Relaxed structures from a DFT study of interstitial P in HfZrO4 (Cmmm)

They can include metastable forms and reference structures, such as a clean host or a free molecule. Learned potentials proposed many of the starting structures, and made any amorphous part.

A periodic cell (Hf12O48PZr12, charge -3), relaxed in r2SCAN:
73
Lattice="6.855 -6.8707 0 -6.855 -6.8707 0 0 0 -9.7154" pbc="T T T"
O 2.114 -6.913 -9.656
O 1.26 -3.375 -9.657
O 1.241 -10.367 -9.638
O -4.718 -6.789 -9.639
O -0.081 -12.39 -8.098
Zr -0.182 -10.314 -8.097
O -3.445 -8.952 -8.098
O 3.408 -8.999 -8.098
O -0.034 -8.204 -8.097
Zr 3.489 -6.872 -8.099
Zr -3.3 -6.842 -8.098
O -0.092 -5.53 -8.097
O -3.395 -4.765 -8.098
O 3.468 -4.755 -8.098
Zr -0.111 -3.412 -8.097
O -0.029 -1.29 -8.097
O 1.241 -10.368 -6.559
O -4.718 -6.784 -6.56
Hf 3.329 -10.319 -6.476
Hf 0.052 -6.881 -6.471
O 2.113 -6.912 -6.54
Hf -6.808 -6.836 -6.477
O 1.261 -3.375 -6.54
Hf 3.327 -3.404 -6.471
O -1.415 -10.254 -6.414
O -2.063 -6.906 -6.416
O 4.807 -6.945 -6.418
O -1.429 -3.339 -6.416
O 2.983 -9.052 -4.967
O 0.143 -5.473 -5.041
O 3.223 -4.81 -5.046
O 0.412 -1.235 -4.973
O -0.023 -12.36 -4.884
Zr 0.033 -10.167 -4.855
Zr -3.503 -6.994 -4.859
O -3.452 -4.801 -4.886
O -3.455 -9.06 -4.811
O -0.02 -8.098 -4.811
Zr 3.431 -6.96 -4.809
Zr -0.051 -3.322 -4.811
P 5.117 -8.568 -3.252
Hf -0.034 -13.596 -3.238
O 1.332 -10.398 -3.24
O -1.341 -10.249 -3.24
O -2.133 -6.911 -3.242
O -4.801 -6.763 -3.238
O 2.004 -6.797 -3.24
Hf -0.12 -6.44 -3.24
O 4.518 -5.904 -3.239
O -1.172 -4.364 -3.236
Hf 3.503 -3.855 -3.24
Hf -3.41 -3.564 -3.241
O 1.365 -3.498 -3.239
O -3.455 -9.06 -1.669
O -0.022 -8.098 -1.669
Zr 3.43 -6.96 -1.673
Zr -0.052 -3.322 -1.671
O -0.024 -12.36 -1.594
Zr 0.031 -10.167 -1.625
Zr -3.496 -6.993 -1.622
O -3.452 -4.8 -1.594
O 2.987 -9.051 -1.513
O 0.398 -1.234 -1.51
O 0.146 -5.475 -1.438
O 3.225 -4.811 -1.432
O -1.415 -10.252 -0.066
O -2.061 -6.903 -0.064
O 4.806 -6.947 -0.064
O -1.429 -3.34 -0.064
Hf 3.329 -10.319 -0.006
Hf 0.053 -6.882 -0.008
Hf -6.807 -6.837 0
Hf 3.326 -3.403 -0.009

A periodic cell (Hf12O48PZr12, charge -1), relaxed in r2SCAN:
73
Lattice="6.855 -6.8707 0 -6.855 -6.8707 0 0 0 -9.7154" pbc="T T T"
Hf -3.386 -10.329 -9.714
O 4.767 -6.864 -9.653
Hf 6.82 -6.879 -9.71
O -2.138 -6.818 -9.689
O -1.273 -3.566 -9.652
O -1.304 -10.36 -9.638
O 0.074 -12.428 -8.097
Zr 0.13 -10.32 -8.097
O -3.406 -8.995 -8.098
O 3.433 -9.035 -8.096
O -0.02 -8.221 -8.098
Zr -3.477 -6.9 -8.096
Zr 3.372 -6.921 -8.096
O 0.045 -5.581 -8.097
O -3.465 -4.808 -8.099
O 3.366 -4.785 -8.096
Zr 0.091 -3.483 -8.097
O 0.01 -1.347 -8.097
O -1.303 -10.356 -6.553
Hf -3.386 -10.329 -6.48
O -4.81 -6.901 -6.463
Hf -0.047 -6.899 -6.484
O 4.766 -6.864 -6.538
Hf 6.818 -6.879 -6.484
O -2.138 -6.82 -6.504
O -1.272 -3.567 -6.54
Hf -3.361 -3.507 -6.473
O 1.388 -10.267 -6.413
O 2.046 -6.946 -6.449
O 1.392 -3.443 -6.442
O 3.845 -9.07 -5.002
O -0.335 -8.214 -4.953
O -0.009 -12.414 -4.863
Zr -0.078 -10.273 -4.889
Zr -3.471 -6.895 -4.866
Zr 3.438 -6.928 -4.864
O -0.029 -5.555 -4.889
O 3.561 -4.765 -4.923
Zr 0.005 -3.419 -4.88
O -0.014 -1.329 -4.864
O -3.412 -9.016 -4.841
O -3.45 -4.771 -4.805
Hf -0.015 -13.716 -3.24
O -1.341 -10.37 -3.241
O 1.373 -10.168 -3.238
P 1.857 -8.063 -3.232
O -4.805 -6.909 -3.239
O -2.157 -6.856 -3.242
O 4.794 -6.908 -3.238
Hf -0.153 -6.755 -3.243
O 2.186 -6.236 -3.239
O -1.284 -3.533 -3.241
O 1.352 -3.455 -3.238
Hf 3.412 -3.547 -3.239
Hf -3.319 -3.332 -3.241
O -3.448 -4.772 -1.671
O -0.01 -12.416 -1.616
Zr -0.081 -10.273 -1.589
O -3.411 -9.016 -1.638
Zr -3.465 -6.895 -1.613
Zr 3.444 -6.928 -1.609
O -0.033 -5.556 -1.592
O 3.563 -4.765 -1.558
Zr -0.001 -3.42 -1.597
O -0.015 -1.329 -1.615
O 3.85 -9.07 -1.478
O -0.343 -8.219 -1.522
O 1.387 -10.264 -0.066
O -4.809 -6.903 -0.018
Hf -0.046 -6.898 0
O 2.046 -6.944 -0.028
Hf -3.362 -3.505 -0.008
O 1.391 -3.445 -0.037

A periodic cell (Hf12O48PZr12, charge +1), relaxed in r2SCAN:
73
Lattice="6.855 -6.8707 0 -6.855 -6.8707 0 0 0 -9.7154" pbc="T T T"
Hf 0.087 -13.627 -9.713
O -1.406 -10.291 -9.652
O -2.01 -6.905 -9.664
Hf 0.102 -6.781 -9.698
O 4.861 -6.741 -9.711
Hf -3.486 -3.55 -9.679
O -1.368 -3.484 -9.691
Hf 3.362 -3.484 -9.682
O 3.406 -9.033 -8.154
O 0.153 -12.322 -8.108
Zr 0.055 -10.201 -8.099
O -3.469 -9.032 -8.083
O 0.069 -8.11 -8.09
Zr -3.432 -6.946 -8.094
Zr 3.508 -6.941 -8.062
O 0.078 -5.461 -8.11
O -3.485 -4.838 -8.123
O 3.322 -4.8 -8.117
Zr -0.055 -3.337 -8.091
O 0.01 -1.211 -8.087
O -1.411 -10.303 -6.55
Hf 0.083 -13.606 -6.479
O -4.709 -6.948 -6.45
O -2.011 -6.894 -6.534
Hf 0.106 -6.752 -6.495
O 2.136 -6.808 -6.46
O 4.874 -6.681 -6.482
Hf -3.486 -3.513 -6.491
O -1.371 -3.5 -6.511
Hf 3.351 -3.539 -6.5
O 1.281 -10.241 -6.428
O 1.282 -3.359 -6.443
O 3.584 -8.866 -5.338
Zr -0.22 -10.155 -4.896
O -3.444 -9.064 -4.851
O -0.041 -8.092 -4.88
Zr -3.24 -7.052 -4.929
O -3.51 -4.903 -4.949
O 3.371 -4.792 -4.886
Zr -0.075 -3.349 -4.901
O -0.023 -1.211 -4.883
Zr 3.52 -6.971 -4.791
O -0.055 -5.449 -4.838
O 0.319 -12.255 -4.739
Hf -4.505 -4.62 -3.258
Hf 3.303 -3.579 -3.253
Hf 0.006 -13.732 -3.236
O -1.487 -10.29 -3.243
O 1.087 -10.014 -3.24
O -2.034 -6.868 -3.238
Hf 0.062 -6.779 -3.239
O -4.662 -6.745 -3.244
O 2.091 -6.724 -3.225
O 4.912 -6.471 -3.223
O 1.234 -3.407 -3.247
O -1.448 -2.997 -3.202
P 3.837 -9.295 -3.073
O 0.299 -12.266 -1.719
Zr -0.22 -10.164 -1.597
O -3.453 -9.058 -1.644
O -0.052 -8.1 -1.607
Zr -3.247 -7.045 -1.554
Zr 3.513 -6.871 -1.64
O -0.03 -5.458 -1.626
O 3.369 -4.774 -1.58
Zr -0.033 -3.361 -1.567
O 0.009 -1.217 -1.597
O -3.535 -4.912 -1.539
O 3.699 -8.986 -1.409
O 1.298 -10.211 -0.07
O -4.71 -6.968 -0.023
O 2.152 -6.889 -0.031
O 1.294 -3.341 -0.012

A periodic cell (Hf12O48PZr12, charge +3), relaxed in r2SCAN:
73
Lattice="6.855 -6.8707 0 -6.855 -6.8707 0 0 0 -9.7154" pbc="T T T"
O -1.466 -3.735 -9.588
O -4.8 -7.127 -9.472
O 0.002 -12.451 -8.121
Zr -0.051 -10.359 -8.123
O -3.692 -8.918 -8.121
O 3.441 -8.862 -8.122
O -0.049 -8.23 -8.122
P -3.983 -7.36 -8.123
Zr 3.459 -6.778 -8.122
Zr -2.094 -5.644 -8.123
O 0.013 -5.632 -8.123
O 3.351 -4.68 -8.123
O -3.73 -4.537 -8.122
Zr 0.117 -3.377 -8.122
O -0.145 -1.367 -8.12
O -4.797 -7.125 -6.768
O -1.465 -3.733 -6.655
O -1.417 -10.328 -6.515
O 1.258 -10.176 -6.48
Hf 3.294 -10.113 -6.475
O 2.149 -6.897 -6.488
Hf 6.777 -6.897 -6.491
O 4.772 -6.794 -6.493
O 1.289 -3.444 -6.457
Hf 0.149 -7.054 -6.43
O -1.92 -6.706 -6.367
Hf 3.385 -3.472 -6.434
O -3.573 -4.741 -4.956
O 0.092 -12.485 -4.901
Zr -0.081 -10.377 -4.864
O -3.451 -8.937 -4.911
Zr -3.386 -6.823 -4.893
O 0.113 -5.604 -4.887
O 3.365 -4.72 -4.855
Zr -0.112 -3.539 -4.886
O -0.072 -1.389 -4.912
O 3.47 -8.95 -4.82
O -0.013 -8.254 -4.821
Zr 3.465 -6.835 -4.845
Hf 3.335 -10.362 -3.265
O -1.429 -10.349 -3.265
O 1.275 -10.34 -3.264
O -4.736 -6.908 -3.265
Hf 0.038 -6.869 -3.264
O 2.114 -6.885 -3.263
O -2.101 -6.797 -3.264
O 4.822 -6.798 -3.266
O -1.43 -3.596 -3.265
O 1.24 -3.423 -3.264
Hf 3.326 -3.348 -3.264
Hf 0.048 -0.104 -3.265
Zr -0.082 -10.378 -1.664
O 3.472 -8.951 -1.709
O -0.013 -8.255 -1.708
Zr 3.47 -6.835 -1.684
O 3.368 -4.72 -1.673
O 0.089 -12.485 -1.626
O -3.452 -8.936 -1.618
Zr -3.378 -6.822 -1.644
O 0.111 -5.604 -1.64
O -3.574 -4.74 -1.573
Zr -0.111 -3.54 -1.643
O -0.074 -1.388 -1.615
O -1.92 -6.709 -0.161
O 1.258 -10.176 -0.05
Hf 3.294 -10.113 -0.054
Hf 0.15 -7.056 -0.099
Hf 3.385 -3.471 -0.096
O 1.289 -3.442 -0.071
O -1.418 -10.327 -0.013
O 2.15 -6.898 -0.042
Hf 6.778 -6.897 -0.036
O 4.773 -6.795 -0.034

A periodic cell (Hf12O48PZr12, charge +5), relaxed in r2SCAN:
73
Lattice="6.855 -6.8707 0 -6.855 -6.8707 0 0 0 -9.7154" pbc="T T T"
O 4.706 -6.958 -9.695
O 2.068 -6.864 -9.714
Hf 0.026 -6.82 -9.695
Hf 3.389 -3.487 -9.696
O -1.289 -3.352 -9.696
O 1.347 -3.447 -9.714
Hf 3.634 -10.041 -9.574
Hf -0.217 -0.273 -9.574
O -0.056 -12.483 -8.173
O -3.451 -8.925 -8.157
O 0.014 -8.257 -8.159
O -3.385 -4.699 -8.174
O -0.006 -5.594 -8.065
O 3.422 -4.715 -8.066
Zr -0.158 -10.357 -8.028
O 3.387 -8.922 -8.011
Zr -3.282 -6.824 -8.029
Zr 3.343 -6.779 -8.033
Zr 0.073 -3.532 -8.034
O 0.029 -1.388 -8.009
Hf 0.016 -13.689 -6.464
O 1.31 -10.374 -6.542
Hf -3.475 -10.21 -6.464
Hf 0.035 -6.971 -6.466
O -4.749 -6.806 -6.544
O 4.796 -6.839 -6.497
Hf -3.455 -3.492 -6.467
O -1.379 -3.472 -6.497
O -1.363 -10.312 -6.447
O -2.077 -6.867 -6.447
O 2.089 -6.875 -6.43
O 1.327 -3.435 -6.43
Zr 0.084 -10.331 -4.866
O 3.398 -8.972 -4.878
Zr -3.526 -6.85 -4.868
Zr 3.523 -6.829 -4.867
O 0.016 -5.56 -4.912
O 3.4 -4.751 -4.912
Zr -0.107 -3.481 -4.866
O 0.018 -1.339 -4.876
O 0.084 -12.451 -4.806
O -3.474 -8.958 -4.832
O 0.034 -8.222 -4.833
O -3.524 -4.728 -4.806
O -1.419 -10.355 -3.347
Hf 3.365 -10.168 -3.304
O 2.124 -6.879 -3.26
O -2.023 -6.826 -3.348
Hf 0.089 -6.793 -3.309
Hf 3.324 -3.516 -3.308
O 1.291 -3.433 -3.26
Hf 0.05 -0.141 -3.304
O 4.838 -6.845 -3.186
O -1.423 -3.465 -3.186
O 1.266 -10.245 -3.134
O -4.706 -6.933 -3.135
Zr -0.327 -10.066 -1.757
Zr -3.114 -7.115 -1.754
O 0.363 -12.312 -1.563
O -3.319 -9.062 -1.635
O 3.386 -9.009 -1.59
O -0.126 -8.117 -1.635
Zr 3.389 -6.851 -1.635
O 0.002 -5.535 -1.629
O -3.802 -4.869 -1.562
O 3.414 -4.775 -1.628
Zr 0.029 -3.459 -1.635
O 0.029 -1.302 -1.591
P 1.709 -12.027 -0.835
O 1.428 -10.691 -0.09
O -4.871 -6.493 -0.09
O -1.349 -10.367 -0.02
O -2.09 -6.812 -0.02

A periodic cell (Hf12O48PZr12, charge -2, atomic moments summing to 0.7 μB), relaxed in r2SCAN:
73
Lattice="6.855 -6.8707 0 -6.855 -6.8707 0 0 0 -9.7154" pbc="T T T"
O -1.297 -10.375 -9.657
Hf -0.046 -6.869 -9.711
O 4.768 -6.864 -9.667
O -2.152 -6.79 -9.673
O -1.257 -3.558 -9.652
O 0.078 -12.414 -8.097
Zr 0.115 -10.3 -8.097
O -3.403 -9.009 -8.097
O 3.465 -9.04 -8.097
O -0.056 -8.211 -8.097
Zr -3.495 -6.915 -8.097
Zr 3.381 -6.925 -8.098
O 0.035 -5.555 -8.096
O -3.475 -4.809 -8.094
O 3.379 -4.788 -8.096
Zr 0.105 -3.457 -8.095
O 0.015 -1.336 -8.098
Hf -3.378 -10.352 -6.469
O -1.3 -10.374 -6.54
O 2.028 -6.953 -6.476
O -4.813 -6.905 -6.454
Hf -0.044 -6.868 -6.484
O 4.77 -6.868 -6.533
Hf 6.802 -6.863 -6.478
O -2.15 -6.793 -6.522
O -1.261 -3.561 -6.545
Hf -3.35 -3.509 -6.475
O 1.401 -10.239 -6.424
O 1.398 -3.44 -6.439
O 3.885 -9.073 -5.01
O -0.397 -8.197 -4.998
O 0.006 -12.396 -4.877
Zr -0.045 -10.245 -4.879
O -3.399 -9.014 -4.852
Zr -3.457 -6.889 -4.869
O -0.053 -5.546 -4.877
O 3.518 -4.776 -4.897
Zr 0.002 -3.421 -4.876
O -0.008 -1.32 -4.857
Zr 3.416 -6.98 -4.82
O -3.425 -4.771 -4.817
Hf -0.013 -13.69 -3.239
O -1.329 -10.353 -3.238
O 1.392 -10.334 -3.244
Hf 3.538 -10.193 -3.237
P 1.824 -8.202 -3.244
O -4.789 -6.89 -3.24
O -2.156 -6.858 -3.237
Hf -0.139 -6.812 -3.237
O 4.834 -6.795 -3.232
O 2.06 -6.327 -3.243
O -1.275 -3.513 -3.234
Hf 3.43 -3.538 -3.241
O 1.364 -3.442 -3.243
Zr 3.409 -6.98 -1.662
O -3.427 -4.771 -1.661
O 0.01 -12.393 -1.603
Zr -0.033 -10.244 -1.601
O -3.403 -9.015 -1.628
Zr -3.461 -6.889 -1.61
O -0.048 -5.545 -1.599
O 3.508 -4.774 -1.583
Zr 0.019 -3.421 -1.605
O -0.003 -1.321 -1.621
O 3.869 -9.072 -1.464
O -0.396 -8.199 -1.477
O 1.403 -10.242 -0.052
Hf -3.372 -10.353 -0.009
O 2.027 -6.951 -0.001
O -4.814 -6.904 -0.023
Hf 6.8 -6.861 -0.004
Hf -3.343 -3.513 0
O 1.401 -3.442 -0.034

A periodic cell (Hf12O48PZr12, atomic moments summing to 0.6 μB), relaxed in r2SCAN:
73
Lattice="6.855 -6.8707 0 -6.855 -6.8707 0 0 0 -9.7154" pbc="T T T"
O -1.35 -10.279 -9.687
Hf 3.428 -10.183 -9.655
O 4.774 -6.972 -9.67
O 2.091 -6.875 -9.708
Hf -0.004 -6.836 -9.698
O -1.347 -3.416 -9.71
O 1.346 -3.421 -9.692
Hf 3.419 -3.444 -9.679
Hf 0.012 -0.093 -9.664
O 1.365 -10.028 -9.605
O -4.748 -7.24 -9.539
O 0.055 -12.411 -8.147
Zr 0.008 -10.272 -8.086
O -0.054 -8.151 -8.072
Zr -3.377 -6.9 -8.085
Zr 3.44 -6.875 -8.077
O 0.006 -5.524 -8.095
O -3.461 -4.766 -8.147
O 3.421 -4.782 -8.105
Zr -0.001 -3.429 -8.074
O -3.336 -9.028 -8.045
O 3.481 -8.989 -8.011
O -0.061 -1.323 -8.024
Hf 0.031 -13.671 -6.47
O -1.33 -10.356 -6.467
O 1.354 -10.307 -6.469
O -4.751 -6.855 -6.465
O 2.08 -6.88 -6.468
O -2.055 -6.84 -6.464
Hf 0.011 -6.85 -6.467
O 4.791 -6.782 -6.467
Hf -3.43 -3.526 -6.466
O -1.35 -3.517 -6.467
Hf 3.455 -3.465 -6.466
O 1.355 -3.435 -6.467
Zr 0.01 -10.274 -4.852
O -3.346 -9.026 -4.884
O 3.481 -8.99 -4.921
O -0.055 -8.151 -4.864
Zr 3.433 -6.876 -4.859
Zr -0.002 -3.431 -4.86
O -0.062 -1.325 -4.913
O 0.052 -12.412 -4.79
Zr -3.378 -6.9 -4.842
O 0.006 -5.524 -4.838
O -3.462 -4.766 -4.786
O 3.422 -4.784 -4.829
O -4.757 -7.214 -3.386
O -1.351 -10.278 -3.251
Hf 3.425 -10.185 -3.277
O 1.361 -10.02 -3.331
O 4.769 -6.973 -3.266
Hf 3.419 -3.448 -3.253
Hf 0 -0.096 -3.277
O 2.09 -6.875 -3.225
O -2.097 -6.849 -3.172
Hf -0.006 -6.839 -3.236
O -1.349 -3.416 -3.223
O 1.345 -3.421 -3.242
O -0.418 -12.473 -1.613
P 1.411 -12.083 -1.601
Zr -0.089 -10.159 -1.613
O -3.397 -9.035 -1.611
O 3.464 -8.965 -1.609
O -0.009 -8.121 -1.608
Zr -3.539 -6.998 -1.604
Zr 3.462 -6.844 -1.608
O 0.026 -5.52 -1.61
O 3.44 -4.763 -1.608
O -3.538 -4.736 -1.607
Zr 0 -3.444 -1.609
O 0.044 -1.338 -1.611
O -2.096 -6.847 -0.043

A periodic cell (Hf12O48PZr12, charge +2, atomic moments summing to 0.7 μB), relaxed in r2SCAN:
73
Lattice="6.855 -6.8707 0 -6.855 -6.8707 0 0 0 -9.7154" pbc="T T T"
O -1.459 -3.72 -9.595
P -4.203 -7.357 -8.286
O -3.719 -8.904 -8.166
O 0.05 -12.468 -8.138
Zr -0.02 -10.37 -8.122
O 3.442 -8.854 -8.116
O 0.013 -8.243 -8.12
Zr 3.48 -6.763 -8.105
Zr -2.158 -5.693 -8.123
O -0.029 -5.636 -8.124
O 3.366 -4.664 -8.12
O -3.735 -4.519 -8.125
Zr 0.114 -3.394 -8.123
O -0.126 -1.378 -8.128
O -1.463 -3.726 -6.663
O -1.408 -10.308 -6.544
O 1.266 -10.222 -6.457
Hf 3.302 -10.111 -6.463
O 2.152 -6.878 -6.485
O 4.783 -6.8 -6.504
O 1.289 -3.425 -6.451
Hf 0.008 -0.038 -6.488
Hf 0.155 -7.053 -6.426
O -1.931 -6.764 -6.436
Hf 3.388 -3.419 -6.443
O -4.884 -7.018 -6.172
O -0.056 -12.468 -4.865
Zr -0.105 -10.39 -4.862
O -3.369 -8.961 -4.877
Zr -3.391 -6.821 -4.917
Zr 3.519 -6.817 -4.852
O 0.074 -5.604 -4.902
O -3.485 -4.702 -4.936
O 3.381 -4.713 -4.892
Zr -0.125 -3.524 -4.884
O -0.176 -1.41 -4.88
O 3.458 -8.934 -4.819
O -0.004 -8.258 -4.826
O 1.281 -10.362 -3.275
Hf 3.342 -10.353 -3.263
Hf 0.039 -6.871 -3.269
O 2.118 -6.854 -3.285
O 1.248 -3.43 -3.275
Hf 3.343 -3.365 -3.272
Hf 0.045 -0.099 -3.279
O -1.419 -10.355 -3.247
O -4.742 -6.887 -3.233
O -2.045 -6.81 -3.236
O 4.807 -6.797 -3.236
O -1.423 -3.59 -3.25
Zr -0.069 -10.383 -1.669
O 3.45 -8.938 -1.704
O 0.024 -8.26 -1.705
Zr -3.351 -6.822 -1.681
Zr 3.441 -6.826 -1.688
O 3.365 -4.726 -1.663
O 0.05 -12.482 -1.632
O -3.394 -8.962 -1.65
O 0.108 -5.608 -1.629
O -3.531 -4.724 -1.572
Zr -0.095 -3.535 -1.648
O -0.12 -1.403 -1.634
O 1.274 -10.197 -0.058
Hf 3.311 -10.102 -0.052
O -4.793 -7.187 -0.098
Hf 0.153 -7.057 -0.097
Hf 6.773 -6.912 -0.063
O -1.919 -6.751 -0.123
O 1.294 -3.453 -0.073
Hf 3.399 -3.454 -0.103
O -1.398 -10.328 -0.004
O 2.147 -6.882 -0.023
O 4.769 -6.803 -0.039

A periodic cell (Hf12O48PZr12, charge +4, atomic moments summing to 0.7 μB), relaxed in r2SCAN:
73
Lattice="6.855 -6.8707 0 -6.855 -6.8707 0 0 0 -9.7154" pbc="T T T"
O -1.365 -10.286 -9.673
O 1.323 -10.237 -9.703
Hf 3.385 -10.214 -9.657
O 4.762 -6.851 -9.677
O 2.103 -6.809 -9.704
O -1.37 -3.357 -9.687
Hf -0.13 -13.564 -9.624
Hf 0.089 -6.914 -9.605
Hf 3.442 -3.547 -9.614
O -2 -6.916 -9.498
O -3.493 -8.993 -8.097
O 0.017 -5.506 -8.087
O -3.505 -4.799 -8.138
Zr 0 -3.384 -8.073
O 0.043 -1.256 -8.122
O 0.065 -12.377 -8.048
Zr 0.004 -10.242 -8.046
O 3.41 -8.988 -8.025
O 0.05 -8.153 -8.021
Zr -3.455 -6.912 -8.034
Zr 3.407 -6.901 -8.026
O 3.434 -4.772 -8.042
O -1.361 -10.253 -6.451
O 1.346 -10.305 -6.45
O 2.071 -6.823 -6.45
Hf -3.442 -3.521 -6.451
O -1.353 -3.442 -6.45
Hf -0.003 -0.023 -6.45
Hf -3.443 -10.278 -6.45
O -4.783 -6.892 -6.45
O -2.146 -6.873 -6.449
O 4.78 -6.87 -6.45
Hf -0.005 -6.763 -6.45
O 1.33 -3.383 -6.45
O 0.065 -12.378 -4.852
Zr 0.004 -10.243 -4.855
O 3.408 -8.988 -4.876
O 0.05 -8.153 -4.88
Zr -3.457 -6.912 -4.864
Zr 3.406 -6.902 -4.873
O 3.434 -4.773 -4.858
O -3.493 -8.993 -4.802
O 0.017 -5.507 -4.814
O -3.504 -4.799 -4.762
Zr 0 -3.385 -4.827
O 0.043 -1.256 -4.777
O -2 -6.917 -3.401
Hf -0.131 -13.565 -3.276
Hf 0.089 -6.914 -3.296
Hf 3.442 -3.548 -3.287
O -1.365 -10.286 -3.227
O 1.323 -10.238 -3.198
Hf 3.384 -10.214 -3.243
O 4.762 -6.851 -3.223
O 2.104 -6.81 -3.196
O 1.334 -3.49 -3.156
O -1.371 -3.355 -3.214
O -4.763 -7.136 -2.851
O -0.029 -12.371 -1.592
Zr -0.026 -10.245 -1.593
O 3.408 -8.933 -1.592
O -3.405 -8.787 -1.592
P -4.965 -8.156 -1.593
O -0.063 -8.137 -1.592
Zr 3.424 -6.852 -1.592
Zr -2.682 -6.519 -1.592
O -0.464 -5.624 -1.592
O -3.395 -4.7 -1.593
O 3.462 -4.721 -1.592
Zr -0.111 -3.572 -1.593
O 0.134 -1.249 -1.593
O -4.764 -7.136 -0.335
O 1.335 -3.483 -0.03

A periodic cell (Hf12O48PZr12, charge -5), relaxed in r2SCAN:
73
Lattice="6.855 -6.8707 0 -6.855 -6.8707 0 0 0 -9.7154" pbc="T T T"
O -1.305 -10.243 -9.661
O 4.749 -6.942 -9.662
Hf -3.371 -3.488 -9.714
O -2.149 -6.813 -9.63
O -1.261 -3.496 -9.633
O 0.058 -12.405 -8.097
Zr 0.056 -10.277 -8.095
O -3.456 -8.984 -8.098
O 3.464 -9.029 -8.096
O -0.018 -8.155 -8.098
Zr -3.566 -6.888 -8.098
Zr 3.389 -6.907 -8.096
O 0.045 -5.505 -8.099
O -3.458 -4.808 -8.095
O 3.388 -4.781 -8.096
Zr 0.155 -3.426 -8.096
O 0.043 -1.329 -8.097
O -2.15 -6.82 -6.559
O -1.262 -3.497 -6.56
Hf -3.332 -10.311 -6.46
O -1.304 -10.24 -6.531
O 1.419 -10.216 -6.468
O 2.026 -6.967 -6.466
O 4.749 -6.941 -6.531
Hf 6.776 -6.872 -6.46
Hf -0.039 -6.823 -6.483
Hf -3.373 -3.486 -6.476
O -4.801 -6.922 -6.417
O 1.39 -3.388 -6.417
O -0.106 -12.333 -5.045
O 3.845 -9.084 -4.991
O -0.396 -8.094 -4.992
O 3.556 -4.85 -5.047
Zr -3.362 -7.01 -4.854
O -0.01 -5.476 -4.89
O -3.401 -4.836 -4.887
Zr -0.053 -3.302 -4.854
O -3.418 -9.084 -4.805
O 0.008 -1.228 -4.807
Zr 0.087 -10.146 -4.735
Zr 3.362 -7.032 -4.737
Hf 0.109 -13.283 -3.241
O 1.235 -11.259 -3.238
O -1.423 -10.469 -3.24
P 1.724 -8.593 -3.236
O -4.726 -6.938 -3.236
O -2.06 -6.804 -3.245
Hf 0.073 -6.758 -3.244
O 4.867 -6.718 -3.239
O 2.214 -5.923 -3.242
Hf 3.336 -3.901 -3.241
Hf -3.486 -3.556 -3.237
O -1.351 -3.508 -3.24
O 1.314 -3.376 -3.239
Zr 0.081 -10.152 -1.739
O -3.417 -9.085 -1.671
Zr 3.359 -7.033 -1.74
O 0.006 -1.231 -1.671
Zr -3.348 -7.012 -1.625
O -0.012 -5.478 -1.592
O -3.398 -4.837 -1.589
Zr -0.055 -3.303 -1.626
O 3.846 -9.089 -1.484
O -0.414 -8.097 -1.488
O -0.111 -12.334 -1.434
O 3.553 -4.849 -1.434
O -4.798 -6.924 -0.065
O 1.389 -3.393 -0.062
Hf -3.334 -10.312 -0.018
O 1.418 -10.217 -0.011
O 2.026 -6.966 -0.008
Hf 6.779 -6.874 -0.019
Hf -0.036 -6.828 -0.004

A periodic cell (Hf12O48PZr12, charge -5, atomic moments summing to 1.4 μB), relaxed in r2SCAN:
73
Lattice="6.855 -6.8707 0 -6.855 -6.8707 0 0 0 -9.7154" pbc="T T T"
O -1.303 -10.248 -9.661
O 4.747 -6.934 -9.666
O -2.143 -6.816 -9.632
O -1.266 -3.497 -9.635
O 0.057 -12.421 -8.097
Zr 0.049 -10.29 -8.097
O -3.447 -8.967 -8.097
O 3.455 -9.016 -8.096
O -0.011 -8.168 -8.096
Zr -3.561 -6.863 -8.096
Zr 3.396 -6.894 -8.098
O 0.045 -5.52 -8.097
O -3.455 -4.793 -8.095
O 3.389 -4.763 -8.097
Zr 0.151 -3.45 -8.098
O 0.036 -1.346 -8.098
O -2.144 -6.817 -6.557
O -1.266 -3.496 -6.56
Hf -3.343 -10.29 -6.463
O -1.302 -10.25 -6.528
O 1.414 -10.237 -6.471
O 2.031 -6.95 -6.471
O 4.747 -6.936 -6.532
Hf 6.785 -6.894 -6.463
Hf -0.038 -6.846 -6.473
Hf -3.374 -3.466 -6.47
O -4.799 -6.924 -6.419
O 1.387 -3.392 -6.419
O -0.121 -12.36 -5.048
O 3.838 -9.066 -4.986
O -0.386 -8.115 -4.986
O 3.569 -4.826 -5.05
O -0.005 -5.48 -4.893
O -3.409 -4.831 -4.892
Zr 0.079 -10.192 -4.766
O -3.42 -9.073 -4.805
Zr -3.35 -6.993 -4.848
Zr 3.365 -6.993 -4.767
Zr -0.065 -3.319 -4.848
O 0.007 -1.24 -4.804
Hf 0.101 -13.316 -3.239
O 1.189 -11.286 -3.242
O -1.409 -10.436 -3.247
P 1.722 -8.592 -3.235
O -4.725 -6.935 -3.237
O -2.047 -6.799 -3.243
Hf 0.108 -6.752 -3.239
O 4.853 -6.748 -3.237
O 2.257 -5.898 -3.244
Hf 3.344 -3.868 -3.241
Hf -3.518 -3.56 -3.235
O -1.363 -3.514 -3.238
O 1.315 -3.379 -3.24
Zr 0.082 -10.189 -1.714
O -3.416 -9.074 -1.674
Zr 3.362 -6.994 -1.714
O 0.008 -1.239 -1.674
Zr -3.341 -6.996 -1.629
O -0.004 -5.48 -1.584
O -3.403 -4.835 -1.583
Zr -0.063 -3.319 -1.631
O 3.834 -9.069 -1.491
O -0.4 -8.117 -1.492
O -0.123 -12.357 -1.431
O 3.564 -4.825 -1.433
O -4.797 -6.922 -0.061
O 1.388 -3.389 -0.061
Hf -3.341 -10.292 -0.017
O 1.414 -10.234 -0.004
O 2.029 -6.947 -0.002
Hf 6.787 -6.893 -0.016
Hf -0.035 -6.847 -0.008
Hf -3.374 -3.467 -0.006
